Relaxed structures: LiAlS2

One point defect at a time was put into LiAlS2: Li vacancy; Al vacancy; Al-on-S antisite (next to 3 Al and 1 Li). The perfect cell has 36 atoms. Its lattice was held, and the atoms relaxed.

A neutral Li vacancy in LiAlS2 (P3m1), 36-atom cell, spin-polarized, relaxed in PBE (Quantum ESPRESSO):
{"group": "R3m", "cell": {"a": 11.384, "c": 19.449}, "sites": [["Al", "9b", 0.1095, 0.2191, 0.123], ["Al", "9b", 0.11, 0.22, 0.7875], ["Al", "9b", 0.1104, 0.5552, 0.1219], ["Li", "3a", 0, 0, 0.2691], ["Li", "3a", 0, 0, 0.6017], ["Li", "18c", 0.0013, 0.3274, 0.9351], ["S", "3a", 0, 0, 0.0728], ["S", "3a", 0, 0, 0.4056], ["S", "3a", 0, 0, 0.7348], ["S", "9b", 0.1012, 0.2024, 0.8974], ["S", "9b", 0.1092, 0.5546, 0.9003], ["S", "9b", 0.1104, 0.5552, 0.2321], ["S", "18c", 0.0004, 0.3326, 0.0723]]}

A neutral Al vacancy in LiAlS2 (P3m1), 36-atom cell, spin-polarized, relaxed in PBE (Quantum ESPRESSO):
{"group": "R3m", "cell": {"a": 11.384, "c": 19.449}, "sites": [["Al", "3a", 0, 0, 0.2289], ["Al", "3a", 0, 0, 0.5612], ["Al", "18c", 0.0091, 0.3343, 0.5614], ["Li", "9b", 0.2162, 0.4324, 0.7185], ["Li", "9b", 0.2218, 0.1109, 0.3829], ["Li", "9b", 0.2222, 0.4444, 0.3879], ["S", "3a", 0, 0, 0.0337], ["S", "3a", 0, 0, 0.3405], ["S", "3a", 0, 0, 0.673], ["S", "9b", 0.2172, 0.4344, 0.5139], ["S", "9b", 0.2212, 0.4423, 0.8498], ["S", "9b", 0.2222, 0.4443, 0.1815], ["S", "18c", 0.0005, 0.3359, 0.0068]]}

A neutral Al-on-S antisite (next to 3 Al and 1 Li) in LiAlS2 (P3m1), 36-atom cell, spin-polarized, relaxed in PBE (Quantum ESPRESSO):
{"group": "R3m", "cell": {"a": 11.384, "c": 19.449}, "sites": [["Al", "3a", 0, 0, 0.0688], ["Al", "9b", 0.094, 0.547, 0.7842], ["Al", "9b", 0.1051, 0.5526, 0.4579], ["Al", "9b", 0.1111, 0.2221, 0.4586], ["Li", "3a", 0, 0, 0.2645], ["Li", "3a", 0, 0, 0.6064], ["Li", "3a", 0, 0, 0.8962], ["Li", "18c", 0.0036, 0.3337, 0.271], ["S", "3a", 0, 0, 0.4079], ["S", "3a", 0, 0, 0.7465], ["S", "9b", 0.106, 0.553, 0.5688], ["S", "9b", 0.109, 0.5545, 0.895], ["S", "9b", 0.1107, 0.2214, 0.5689], ["S", "18c", 0.0097, 0.3341, 0.4055]]}
